Tetragonal CaLaRh2 from first principles

CaLaRh2 was derived from CaYRh2 (P4/mmm) by replacing Y by La.

Our DFT code relaxed the cell in r2SCAN, with our DFT code's soft PAW datasets, plane waves to 500 eV, Gaussian smearing of 0.1 eV. A copy was also relaxed with PBEsol (our DFT code).

Computing times, on virtual CPUs of a shared AMD EPYC server
Method | k-points | One run
r2SCAN (our DFT code) | 11×11×5 | 27 s on 1 CPU
PBEsol (our DFT code) | 11×11×5 | 20 s on 1 CPU
r2SCAN+SOC (VASP) | 11×11×5 | not given
OFR2 (VASP) | 11×11×5 | not given
HSE06 (our DFT code) | 9×9×4 | 53 s on 2 CPUs
HSE03+SOC (our DFT code) | 9×9×4 | 1.7 min on 8 CPUs
One run is the wall time to compute the 4-atom cell from scratch, at fixed geometry with those k-points, plus any analysis of its bands, orbitals and charges, which differs between methods.

The plasma energy is the unscreened one, from the bands' slopes on the Fermi surface, which was sampled on a fine grid of its own, and not on the k-mesh. It is not the plasmon's energy, which is shifted by transitions between bands. Among metals that have been measured, Drude fits to optical data mostly come within 10% of such values for simple and noble metals. They are up to about 40% lower for transition metals and their compounds, and lower still for strongly correlated ones. The mean over directions is a root mean square. The resistivity is only the part that phonons cause in a perfect, ordered crystal, by the Boltzmann equation with harmonic phonons and no thermal expansion. In tests, half of 74 compounds measured 1.1 to 2 times r2SCAN's value, or 1.2 to 2.1 times PBEsol's, in part from their defects. A quarter measured more, carbides often several times as much, and a few about a third less than was computed. The mean over directions is the inverse of the mean conductivity, and is near a polycrystal's value.

The crystal is tetragonal (P4/mmm). Its primitive cell in extended XYZ format, in Å:
4
Lattice="3.5264 0 0 0 3.5264 0 0 0 6.8875" pbc="T T T"
Ca 0 0 0
La 0 0 3.444
Rh 1.763 1.763 1.815
Rh 1.763 1.763 5.073

Method | Formation energy (eV/atom) | Volume per atom (Å³) | Resistivity from phonons at 300 K (mean over directions), in μΩ cm | Drude plasma energy (mean over directions), in eV
r2SCAN | −0.514 | 21.41 | 14.78 | 5.10
PBEsol | −0.434 | 20.71 | 17.53 | 4.68

It has no band gap in r2SCAN. It has none in HSE06 or HSE03+SOC either.

At 0 K, r2SCAN finds no imaginary vibration in a supercell of 128 atoms.